Relaxed structures: AlBO3

Biaxial strain was applied to AlBO3 in the (0001) plane. Positive strain is tensile. The atoms and the rest of the lattice relaxed, so that the only stress is the imposed one.

AlBO3 (R-3c), relaxed in vdW-DF-C09 (SIESTA):
{"group": "R-3c", "cell": {"a": 4.498, "c": 13.689}, "sites": [["Al", "6b", 0, 0, 0], ["B", "6a", 0, 0, 0.25], ["O", "18e", 0, 0.3094, 0.75]]}

AlBO3 (R-3c), -3% biaxial strain in the (0001) plane, relaxed in PBEsol (VASP):
{"group": "R-3c", "cell": {"a": 4.343, "c": 13.976}, "sites": [["Al", "6b", 0, 0, 0], ["B", "6a", 0, 0, 0.25], ["O", "18e", 0, 0.3149, 0.25]]}

AlBO3 (R-3c), -3% biaxial strain in the (0001) plane, relaxed in vdW-DF-C09 (SIESTA):
{"group": "R-3c", "cell": {"a": 4.363, "c": 13.938}, "sites": [["Al", "6b", 0, 0, 0], ["B", "6a", 0, 0, 0.25], ["O", "18e", 0, 0.3152, 0.25]]}

AlBO3 (R-3c), -1.5% biaxial strain in the (0001) plane, relaxed in PBEsol (VASP):
{"group": "R-3c", "cell": {"a": 4.41, "c": 13.846}, "sites": [["Al", "6b", 0, 0, 0], ["B", "6a", 0, 0, 0.25], ["O", "18e", 0, 0.312, 0.75]]}

AlBO3 (R-3c), -1.5% biaxial strain in the (0001) plane, relaxed in vdW-DF-C09 (SIESTA):
{"group": "R-3c", "cell": {"a": 4.431, "c": 13.809}, "sites": [["Al", "6b", 0, 0, 0], ["B", "6a", 0, 0, 0.25], ["O", "18e", 0, 0.3123, 0.75]]}

AlBO3 (R-3c), +1.5% biaxial strain in the (0001) plane, relaxed in PBEsol (VASP):
{"group": "R-3c", "cell": {"a": 4.544, "c": 13.61}, "sites": [["Al", "6b", 0, 0, 0], ["B", "6a", 0, 0, 0.25], ["O", "18e", 0, 0.3062, 0.75]]}

AlBO3 (R-3c), +1.5% biaxial strain in the (0001) plane, relaxed in vdW-DF-C09 (SIESTA):
{"group": "R-3c", "cell": {"a": 4.566, "c": 13.573}, "sites": [["Al", "6b", 0, 0, 0], ["B", "6a", 0, 0, 0.25], ["O", "18e", 0, 0.3066, 0.25]]}

AlBO3 (R-3c), +3% biaxial strain in the (0001) plane, relaxed in PBEsol (VASP):
{"group": "R-3c", "cell": {"a": 4.612, "c": 13.505}, "sites": [["Al", "6b", 0, 0, 0], ["B", "6a", 0, 0, 0.25], ["O", "18e", 0, 0.3033, 0.25]]}

AlBO3 (R-3c), +3% biaxial strain in the (0001) plane, relaxed in r2SCAN (our DFT code):
{"group": "R-3c", "cell": {"a": 4.599, "c": 13.549}, "sites": [["Al", "6b", 0, 0, 0], ["B", "6a", 0, 0, 0.25], ["O", "18e", 0, 0.3028, 0.25]]}

AlBO3 (R-3c), +3% biaxial strain in the (0001) plane, relaxed in vdW-DF-C09 (SIESTA):
{"group": "R-3c", "cell": {"a": 4.633, "c": 13.468}, "sites": [["Al", "6b", 0, 0, 0], ["B", "6a", 0, 0, 0.25], ["O", "18e", 0, 0.3038, 0.75]]}

AlBO3 (R-3c), +3% biaxial strain in the (0001) plane, other dimensions held, relaxed in PBEsol (VASP):
{"group": "R-3c", "cell": {"a": 4.612, "c": 13.724}, "sites": [["Al", "6b", 0, 0, 0], ["B", "6a", 0, 0, 0.25], ["O", "18e", 0, 0.3035, 0.25]]}

AlBO3 (R-3c), +3% biaxial strain in the (0001) plane, other dimensions held, relaxed in vdW-DF-C09 (SIESTA):
{"group": "R-3c", "cell": {"a": 4.633, "c": 13.69}, "sites": [["Al", "6b", 0, 0, 0], ["B", "6a", 0, 0, 0.25], ["O", "18e", 0, 0.304, 0.75]]}
